Relaxed structures: HgTi3

In HgTi3, every Ti atom was replaced by Ag or Sb. Each began in the structure of HgTi3, and the atoms and the lattice relaxed within its symmetry.

HgAg3 (Pm-3m), relaxed in LDA (VASP):
{"group": "Pm-3m", "cell": {"a": 4.083}, "sites": [["Ag", "3c", 0, 0.5, 0.5], ["Hg", "1a", 0, 0, 0]]}

HgAg3 (Pm-3m), held on the lattice of HgTi3, relaxed in LDA (VASP):
{"group": "Pm-3m", "cell": {"a": 4.037}, "sites": [["Ag", "3c", 0, 0.5, 0.5], ["Hg", "1a", 0, 0, 0]]}
